Relaxed structures: NbMo3S2Se6

One point defect at a time was put into NbMo3S2Se6: S-on-Se antisite (site 2 of 6); Se-on-Mo antisite (site 1 of 3). The perfect cell has 24 atoms. Its lattice was held, and the atoms relaxed.

NbMo3S2Se6 (Cm), relaxed in r2SCAN+D3(BJ) (VASP):
{"group": "Cm", "cell": {"a": 26.065, "b": 3.313, "c": 5.734, "beta": 102.12}, "sites": [["Mo", "2a", 0.1224, 0, 0.7855], ["Mo", "2a", 0.3774, 0.5, 0.2017], ["Mo", "2a", 0.3775, 0, 0.7094], ["Nb", "2a", 0.1222, 0.5, 0.3042], ["S", "2a", 0.0624, 0, 0.4066], ["S", "2a", 0.4359, 0, 0.0952], ["Se", "2a", 0.0578, 0.5, 0.8956], ["Se", "2a", 0.1869, 0.5, 0.0195], ["Se", "2a", 0.1904, 0, 0.5287], ["Se", "2a", 0.3115, 0, 0.9765], ["Se", "2a", 0.313, 0.5, 0.4771], ["Se", "2a", 0.4422, 0.5, 0.6]]}

NbMo3S2Se6 (Cm), relaxed in rev-vdW-DF2 (VASP):
{"group": "Cm", "cell": {"a": 26.063, "b": 3.311, "c": 5.729, "beta": 102.03}, "sites": [["Mo", "2a", 0.1224, 0, 0.7867], ["Mo", "2a", 0.3775, 0.5, 0.2015], ["Mo", "2a", 0.3776, 0, 0.7092], ["Nb", "2a", 0.1222, 0.5, 0.3034], ["S", "2a", 0.0618, 0, 0.4068], ["S", "2a", 0.4365, 0, 0.0952], ["Se", "2a", 0.0569, 0.5, 0.8955], ["Se", "2a", 0.1878, 0.5, 0.0203], ["Se", "2a", 0.1911, 0, 0.5292], ["Se", "2a", 0.3108, 0, 0.9759], ["Se", "2a", 0.3123, 0.5, 0.4764], ["Se", "2a", 0.443, 0.5, 0.6]]}

A neutral S-on-Se antisite (site 2 of 6) in NbMo3S2Se6 (Cm), 24-atom cell, relaxed in r2SCAN+D3(BJ) (VASP):
24
Lattice="-1.1635 3.3133 5.6144 1.1635 3.3133 -5.6144 -13.032 -1.6566 0.0936" pbc="T T T"
Mo -2.296 3.34 -4.408
Se -10.82 1.656 -3.286
Se -4.367 3.313 -2.939
Se -7.596 1.657 -2.617
S -1.186 3.31 -2.279
Nb -2.865 1.656 -1.663
Nb -2.862 4.969 -1.681
Mo -9.595 1.657 -1.062
S -11.243 0 -0.452
S -11.244 3.315 -0.452
Se -4.872 4.969 -0.075
S -4.719 1.656 -0.044
Se -8.137 0.003 0.19
Se -8.137 3.311 0.19
Se -1.613 1.656 0.601
Se -1.657 4.969 0.597
Mo -3.46 3.285 1.206
Mo -10.169 0 1.703
Mo -10.168 3.314 1.703
Se -11.982 1.658 2.33
Se -5.53 3.313 2.676
Se -8.76 1.657 2.995
S -2.35 3.316 3.336
Mo -10.755 1.657 4.554

A neutral S-on-Se antisite (site 2 of 6) in NbMo3S2Se6 (Cm), 24-atom cell, relaxed in rev-vdW-DF2 (VASP):
24
Lattice="-1.1588 3.3114 5.6109 1.1588 3.3114 -5.6109 -13.0314 -1.6557 0.0828" pbc="T T T"
Mo -2.299 3.337 -4.414
Se -10.843 1.656 -3.293
Se -4.386 3.311 -2.944
Se -7.578 1.657 -2.618
S -1.174 3.308 -2.281
Nb -2.867 1.655 -1.66
Nb -2.862 4.966 -1.679
Mo -9.598 1.656 -1.068
S -11.257 0 -0.461
S -11.259 3.313 -0.46
S -4.738 1.655 -0.051
Se -4.895 4.967 -0.084
Se -8.117 0.004 0.186
Se -8.117 3.309 0.186
Se -1.591 1.655 0.599
Se -1.634 4.966 0.596
Mo -3.458 3.284 1.196
Mo -10.168 0 1.695
Mo -10.167 3.313 1.695
Se -12 1.657 2.319
Se -5.545 3.311 2.667
Se -8.738 1.656 2.99
S -2.333 3.314 3.33
Mo -10.752 1.656 4.545

A neutral Se-on-Mo antisite (site 1 of 3) in NbMo3S2Se6 (Cm), 24-atom cell, relaxed in r2SCAN+D3(BJ) (VASP):
24
Lattice="-1.1635 3.3133 5.6144 1.1635 3.3133 -5.6144 -13.032 -1.6566 0.0936" pbc="T T T"
Mo -2.271 3.314 -4.392
Se -10.81 1.657 -3.379
Se -4.342 3.313 -2.933
Se -7.599 1.657 -2.708
S -1.147 3.313 -2.274
Nb -2.825 1.661 -1.678
Nb -2.826 4.965 -1.679
S -11.321 -0.136 -0.508
S -11.322 3.45 -0.508
Se -9.738 1.657 -0.413
Se -4.844 1.656 -0.077
Se -4.844 4.97 -0.076
Se -8.072 -0.119 0.169
Se -8.072 3.433 0.169
Se -1.618 1.653 0.601
Se -1.619 4.973 0.6
Mo -3.431 3.312 1.218
Mo -10.172 -0.067 1.63
Mo -10.172 3.38 1.63
Se -11.975 1.657 2.277
Se -5.499 3.313 2.681
Se -8.781 1.657 2.935
S -2.314 3.313 3.341
Mo -10.77 1.657 4.497

A neutral Se-on-Mo antisite (site 1 of 3) in NbMo3S2Se6 (Cm), 24-atom cell, relaxed in rev-vdW-DF2 (VASP):
24
Lattice="-1.1588 3.3114 5.6109 1.1588 3.3114 -5.6109 -13.0314 -1.6557 0.0828" pbc="T T T"
Mo -2.275 3.312 -4.394
Se -10.829 1.656 -3.371
Se -4.362 3.311 -2.933
Se -7.587 1.656 -2.7
S -1.135 3.311 -2.271
Nb -2.826 1.658 -1.671
Nb -2.826 4.964 -1.674
S -11.352 -0.153 -0.518
S -11.352 3.465 -0.518
Se -9.748 1.656 -0.434
Se -4.866 1.656 -0.081
Se -4.864 4.966 -0.081
Se -8.042 -0.126 0.163
Se -8.042 3.439 0.164
Se -1.595 1.652 0.606
Se -1.597 4.97 0.605
Mo -3.43 3.309 1.216
Mo -10.168 -0.066 1.618
Mo -10.168 3.378 1.618
Se -11.99 1.656 2.25
Se -5.517 3.311 2.678
Se -8.752 1.656 2.913
S -2.292 3.311 3.341
Mo -10.763 1.656 4.468
